Relaxed structures: Al6P5As

A uniaxial stress strained Al6P5As along [001]. Positive strain is tensile. The atoms and the rest of the lattice relaxed, so that the only stress is the imposed one.

Al6P5As (P-4m2), relaxed in WC (GPAW):
{"group": "P-4m2", "cell": {"a": 3.897, "c": 16.5}, "sites": [["Al", "2g", 0, 0.5, 0.0884], ["Al", "2g", 0, 0.5, 0.4177], ["Al", "2g", 0, 0.5, 0.7468], ["As", "1b", 0.5, 0.5, 0], ["P", "1d", 0, 0, 0.5], ["P", "2e", 0, 0, 0.1708], ["P", "2f", 0.5, 0.5, 0.3354]]}

Al6P5As (P-4m2), relaxed in SOGGA11 (VASP):
{"group": "P-4m2", "cell": {"a": 3.889, "c": 16.471}, "sites": [["Al", "2g", 0, 0.5, 0.0885], ["Al", "2g", 0, 0.5, 0.4178], ["Al", "2g", 0, 0.5, 0.7467], ["As", "1b", 0.5, 0.5, 0], ["P", "1d", 0, 0, 0.5], ["P", "2e", 0, 0, 0.171], ["P", "2f", 0.5, 0.5, 0.3356]]}

Al6P5As (P-4m2), -1.6% uniaxial strain along [001], relaxed in r2SCAN (VASP):
{"group": "P-4m2", "cell": {"a": 3.916, "c": 16.239}, "sites": [["Al", "2g", 0, 0.5, 0.0883], ["Al", "2g", 0, 0.5, 0.4177], ["Al", "2g", 0, 0.5, 0.7469], ["As", "1b", 0.5, 0.5, 0], ["P", "1d", 0, 0, 0.5], ["P", "2e", 0, 0, 0.1707], ["P", "2f", 0.5, 0.5, 0.3354]]}

Al6P5As (P-4m2), -1.6% uniaxial strain along [001], relaxed in PBEsol (VASP):
{"group": "P-4m2", "cell": {"a": 3.917, "c": 16.23}, "sites": [["Al", "2g", 0, 0.5, 0.0885], ["Al", "2g", 0, 0.5, 0.4177], ["Al", "2g", 0, 0.5, 0.7467], ["As", "1b", 0.5, 0.5, 0], ["P", "1d", 0, 0, 0.5], ["P", "2e", 0, 0, 0.1709], ["P", "2f", 0.5, 0.5, 0.3355]]}

Al6P5As (P-4m2), -1.6% uniaxial strain along [001], relaxed in SOGGA11 (VASP):
{"group": "P-4m2", "cell": {"a": 3.913, "c": 16.208}, "sites": [["Al", "2g", 0, 0.5, 0.0887], ["Al", "2g", 0, 0.5, 0.4178], ["Al", "2g", 0, 0.5, 0.7466], ["As", "1b", 0.5, 0.5, 0], ["P", "1d", 0, 0, 0.5], ["P", "2e", 0, 0, 0.1711], ["P", "2f", 0.5, 0.5, 0.3356]]}

Al6P5As (P-4m2), -0.8% uniaxial strain along [001], relaxed in r2SCAN (VASP):
{"group": "P-4m2", "cell": {"a": 3.905, "c": 16.371}, "sites": [["Al", "2g", 0, 0.5, 0.0882], ["Al", "2g", 0, 0.5, 0.4177], ["Al", "2g", 0, 0.5, 0.747], ["As", "1b", 0.5, 0.5, 0], ["P", "1d", 0, 0, 0.5], ["P", "2e", 0, 0, 0.1706], ["P", "2f", 0.5, 0.5, 0.3354]]}

Al6P5As (P-4m2), -0.8% uniaxial strain along [001], relaxed in PBEsol (VASP):
{"group": "P-4m2", "cell": {"a": 3.906, "c": 16.362}, "sites": [["Al", "2g", 0, 0.5, 0.0885], ["Al", "2g", 0, 0.5, 0.4177], ["Al", "2g", 0, 0.5, 0.7468], ["As", "1b", 0.5, 0.5, 0], ["P", "1d", 0, 0, 0.5], ["P", "2e", 0, 0, 0.1709], ["P", "2f", 0.5, 0.5, 0.3355]]}

Al6P5As (P-4m2), -0.8% uniaxial strain along [001], relaxed in SOGGA11 (VASP):
{"group": "P-4m2", "cell": {"a": 3.901, "c": 16.339}, "sites": [["Al", "2g", 0, 0.5, 0.0886], ["Al", "2g", 0, 0.5, 0.4178], ["Al", "2g", 0, 0.5, 0.7466], ["As", "1b", 0.5, 0.5, 0], ["P", "1d", 0, 0, 0.5], ["P", "2e", 0, 0, 0.171], ["P", "2f", 0.5, 0.5, 0.3356]]}

Al6P5As (P-4m2), +0.8% uniaxial strain along [001], relaxed in r2SCAN (VASP):
{"group": "P-4m2", "cell": {"a": 3.885, "c": 16.635}, "sites": [["Al", "2g", 0, 0.5, 0.0881], ["Al", "2g", 0, 0.5, 0.4177], ["Al", "2g", 0, 0.5, 0.747], ["As", "1b", 0.5, 0.5, 0], ["P", "1d", 0, 0, 0.5], ["P", "2e", 0, 0, 0.1705], ["P", "2f", 0.5, 0.5, 0.3353]]}

Al6P5As (P-4m2), +0.8% uniaxial strain along [001], relaxed in PBEsol (VASP):
{"group": "P-4m2", "cell": {"a": 3.885, "c": 16.626}, "sites": [["Al", "2g", 0, 0.5, 0.0884], ["Al", "2g", 0, 0.5, 0.4177], ["Al", "2g", 0, 0.5, 0.7469], ["As", "1b", 0.5, 0.5, 0], ["P", "1d", 0, 0, 0.5], ["P", "2e", 0, 0, 0.1708], ["P", "2f", 0.5, 0.5, 0.3354]]}

Al6P5As (P-4m2), +0.8% uniaxial strain along [001], relaxed in SOGGA11 (VASP):
{"group": "P-4m2", "cell": {"a": 3.878, "c": 16.603}, "sites": [["Al", "2g", 0, 0.5, 0.0884], ["Al", "2g", 0, 0.5, 0.4178], ["Al", "2g", 0, 0.5, 0.7467], ["As", "1b", 0.5, 0.5, 0], ["P", "1d", 0, 0, 0.5], ["P", "2e", 0, 0, 0.1709], ["P", "2f", 0.5, 0.5, 0.3355]]}

Al6P5As (P-4m2), +1.6% uniaxial strain along [001], relaxed in r2SCAN (VASP):
{"group": "P-4m2", "cell": {"a": 3.875, "c": 16.767}, "sites": [["Al", "2g", 0, 0.5, 0.0881], ["Al", "2g", 0, 0.5, 0.4176], ["Al", "2g", 0, 0.5, 0.7471], ["As", "1b", 0.5, 0.5, 0], ["P", "1d", 0, 0, 0.5], ["P", "2e", 0, 0, 0.1705], ["P", "2f", 0.5, 0.5, 0.3353]]}

Al6P5As (P-4m2), +1.6% uniaxial strain along [001], relaxed in PBEsol (VASP):
{"group": "P-4m2", "cell": {"a": 3.875, "c": 16.758}, "sites": [["Al", "2g", 0, 0.5, 0.0883], ["Al", "2g", 0, 0.5, 0.4177], ["Al", "2g", 0, 0.5, 0.7469], ["As", "1b", 0.5, 0.5, 0], ["P", "1d", 0, 0, 0.5], ["P", "2e", 0, 0, 0.1707], ["P", "2f", 0.5, 0.5, 0.3354]]}

Al6P5As (P-4m2), +1.6% uniaxial strain along [001], relaxed in WC (GPAW):
{"group": "P-4m2", "cell": {"a": 3.876, "c": 16.764}, "sites": [["Al", "2g", 0, 0.5, 0.0883], ["Al", "2g", 0, 0.5, 0.4177], ["Al", "2g", 0, 0.5, 0.7469], ["As", "1b", 0.5, 0.5, 0], ["P", "1d", 0, 0, 0.5], ["P", "2e", 0, 0, 0.1707], ["P", "2f", 0.5, 0.5, 0.3354]]}

Al6P5As (P-4m2), +1.6% uniaxial strain along [001], relaxed in SOGGA11 (VASP):
{"group": "P-4m2", "cell": {"a": 3.867, "c": 16.735}, "sites": [["Al", "2g", 0, 0.5, 0.0884], ["Al", "2g", 0, 0.5, 0.4178], ["Al", "2g", 0, 0.5, 0.7468], ["As", "1b", 0.5, 0.5, 0], ["P", "1d", 0, 0, 0.5], ["P", "2e", 0, 0, 0.1708], ["P", "2f", 0.5, 0.5, 0.3355]]}

Al6P5As (P-4m2), +1.6% uniaxial strain along [001], other dimensions held, relaxed in r2SCAN (VASP):
{"group": "P-4m2", "cell": {"a": 3.895, "c": 16.767}, "sites": [["Al", "2g", 0, 0.5, 0.0881], ["Al", "2g", 0, 0.5, 0.4176], ["Al", "2g", 0, 0.5, 0.747], ["As", "1b", 0.5, 0.5, 0], ["P", "1d", 0, 0, 0.5], ["P", "2e", 0, 0, 0.1705], ["P", "2f", 0.5, 0.5, 0.3353]]}

Al6P5As (P-4m2), +1.6% uniaxial strain along [001], other dimensions held, relaxed in PBEsol (VASP):
{"group": "P-4m2", "cell": {"a": 3.896, "c": 16.758}, "sites": [["Al", "2g", 0, 0.5, 0.0883], ["Al", "2g", 0, 0.5, 0.4177], ["Al", "2g", 0, 0.5, 0.7469], ["As", "1b", 0.5, 0.5, 0], ["P", "1d", 0, 0, 0.5], ["P", "2e", 0, 0, 0.1707], ["P", "2f", 0.5, 0.5, 0.3354]]}

Al6P5As (P-4m2), +1.6% uniaxial strain along [001], other dimensions held, relaxed in SOGGA11 (VASP):
{"group": "P-4m2", "cell": {"a": 3.889, "c": 16.735}, "sites": [["Al", "2g", 0, 0.5, 0.0884], ["Al", "2g", 0, 0.5, 0.4178], ["Al", "2g", 0, 0.5, 0.7468], ["As", "1b", 0.5, 0.5, 0], ["P", "1d", 0, 0, 0.5], ["P", "2e", 0, 0, 0.1708], ["P", "2f", 0.5, 0.5, 0.3355]]}
